Relaxed structures: YScFe2CGe2

Films of YScFe2CGe2 with (010) faces were cut to different thicknesses. Each has the bulk's composition, and bare surfaces. Indices refer to the conventional cell of the ordered crystal (Cm). The in-plane lattice was held at the bulk's, and all atoms relaxed.

The (010) surface of YScFe2CGe2 (Cm), 3.9 Å film, relaxed in PBEsol:
14
Lattice="8.1696 0.0014 0 -0.1552 6.5714 0 0 0 14.9297" pbc="T T F"
Ge 1.691 1.426 5.949
Ge 7.15 2.114 6.353
C 0.259 5.112 6.523
Y 4.146 3.351 6.569
Fe 1.857 5.763 6.563
Fe 6.977 4.343 7.077
Sc 5.271 0.133 7.165
Sc 1.109 3.418 7.765
Fe 2.97 1.057 7.853
Y 0.138 0.065 8.361
C 4.422 1.827 8.407
Fe 6.02 2.478 8.366
Ge 2.988 5.399 8.577
Ge 5.698 4.712 8.98

The (010) surface of YScFe2CGe2 (Cm), 3.9 Å film, relaxed in r2SCAN:
14
Lattice="8.2057 0.0118 0 -0.1475 6.6438 0 0 0 14.9297" pbc="T T F"
Ge 1.823 1.434 5.955
Ge 7.114 2.145 6.352
C 0.259 5.18 6.509
Y 4.155 3.409 6.581
Fe 1.856 5.837 6.558
Fe 7.022 4.383 7.027
Sc 5.271 0.136 7.217
Sc 1.095 3.452 7.712
Fe 2.993 1.055 7.903
Y 0.126 0.081 8.348
C 4.436 1.864 8.421
Fe 6.033 2.521 8.371
Ge 2.938 5.461 8.577
Ge 5.852 4.762 8.975

The (010) surface of YScFe2CGe2 (Cm), 5.8 Å film, spin-polarized, relaxed in PBEsol:
21
Lattice="8.1696 0.0014 0 -0.1552 6.5714 0 0 0 16.8594" pbc="T T F"
Ge 1.787 1.464 6.391
Ge 7.194 2.059 6.377
Y 3.994 3.357 6.539
Fe 1.959 5.749 6.524
Fe 6.998 4.335 6.568
C 0.422 4.972 6.613
Sc 5.037 0.248 6.81
Y 0.04 0.054 8.43
Fe 2.919 1.067 8.43
C 4.516 1.815 8.43
Fe 6.135 2.516 8.43
Sc 0.802 3.487 8.43
Ge 5.79 4.842 8.43
Ge 3.062 5.293 8.43
Sc 5.037 0.248 10.05
C 0.422 4.972 10.247
Y 3.994 3.357 10.321
Fe 6.998 4.335 10.292
Fe 1.959 5.749 10.336
Ge 1.787 1.464 10.468
Ge 7.194 2.059 10.482

The (010) surface of YScFe2CGe2 (Cm), 7.7 Å film, spin-polarized, relaxed in PBEsol:
28
Lattice="8.1696 0.0014 0 -0.1552 6.5714 0 0 0 18.7892" pbc="T T F"
Ge 1.79 1.438 6.326
Ge 7.226 2.048 6.312
Y 3.967 3.373 6.547
Fe 6.989 4.321 6.625
C 0.429 4.958 6.59
Fe 1.98 5.724 6.562
Sc 5.056 0.245 6.843
Fe 6.128 2.504 8.35
Y 0.026 0.032 8.379
Fe 2.93 1.076 8.371
C 4.527 1.791 8.431
Sc 0.821 3.537 8.417
Ge 5.756 4.832 8.498
Ge 3.074 5.32 8.494
Ge 1.748 1.546 10.292
Ge 7.236 2.035 10.295
Sc 4.983 0.252 10.372
Y 4.033 3.318 10.41
Fe 6.938 4.362 10.418
C 0.365 5.076 10.359
Fe 1.966 5.789 10.439
Sc 0.894 3.53 11.946
Y 8.129 0.088 12.242
Fe 2.981 1.035 12.164
C 4.592 1.672 12.199
Fe 6.142 2.439 12.227
Ge 5.797 4.725 12.463
Ge 3.064 5.333 12.478

The (010) surface of YScFe2CGe2 (Cm), 9.6 Å film, spin-polarized, relaxed in PBEsol:
35
Lattice="8.1696 0.0014 0 -0.1552 6.5714 0 0 0 20.7189" pbc="T T F"
Ge 7.206 2.046 6.346
Ge 1.795 1.455 6.365
Y 4.001 3.352 6.543
Fe 1.976 5.737 6.525
Fe 6.998 4.324 6.6
C 0.428 4.97 6.588
Sc 5.044 0.243 6.835
Y 0.026 0.027 8.392
Fe 2.918 1.08 8.423
C 4.531 1.771 8.449
Fe 6.135 2.487 8.401
Sc 0.822 3.526 8.412
Ge 3.083 5.325 8.445
Ge 5.765 4.821 8.469
Sc 5.006 0.291 10.359
Ge 1.709 1.539 10.359
Ge 7.275 2.038 10.359
Y 3.987 3.305 10.359
Fe 6.961 4.331 10.359
C 0.395 5.013 10.359
Fe 1.959 5.792 10.359
Ge 5.765 4.821 12.25
Y 0.026 0.027 12.327
Fe 2.918 1.08 12.296
C 4.531 1.771 12.27
Fe 6.135 2.487 12.318
Sc 0.822 3.526 12.307
Ge 3.083 5.325 12.274
Sc 5.044 0.243 13.884
Fe 6.998 4.324 14.119
C 0.428 4.97 14.131
Y 4.001 3.352 14.176
Fe 1.976 5.737 14.194
Ge 1.795 1.455 14.354
Ge 7.206 2.046 14.373

The (010) surface of YScFe2CGe2 (Cm), 9.6 Å film, spin-polarized, relaxed in r2SCAN (doubtful):
35
Lattice="8.2057 0.0118 0 -0.1475 6.6438 0 0 0 20.7189" pbc="T T F"
Ge 1.762 1.506 6.23
Ge 7.226 1.967 6.219
Fe 1.982 5.832 6.42
Y 4.005 3.394 6.479
C 0.463 4.945 6.64
Fe 7.043 4.246 6.692
Sc 5.073 0.308 6.787
Fe 2.905 1.158 8.339
Y 0.03 0.005 8.374
C 4.568 1.827 8.411
Fe 6.218 2.606 8.378
Sc 0.918 3.535 8.426
Ge 3.124 5.406 8.383
Ge 5.689 5.006 8.463
Sc 5.024 0.381 10.359
Ge 1.709 1.546 10.359
Ge 7.376 1.981 10.359
Y 3.97 3.373 10.359
Fe 6.958 4.345 10.359
C 0.408 5.025 10.359
Fe 1.993 5.826 10.359
Y 0.03 0.005 12.345
C 4.568 1.827 12.308
Fe 6.218 2.606 12.341
Sc 0.918 3.535 12.293
Ge 5.689 5.006 12.255
Ge 3.124 5.406 12.336
Fe 2.905 1.158 12.38
Sc 5.073 0.308 13.932
Fe 7.043 4.246 14.027
C 0.463 4.945 14.079
Y 4.005 3.394 14.239
Fe 1.982 5.832 14.299
Ge 1.762 1.506 14.489
Ge 7.226 1.967 14.5
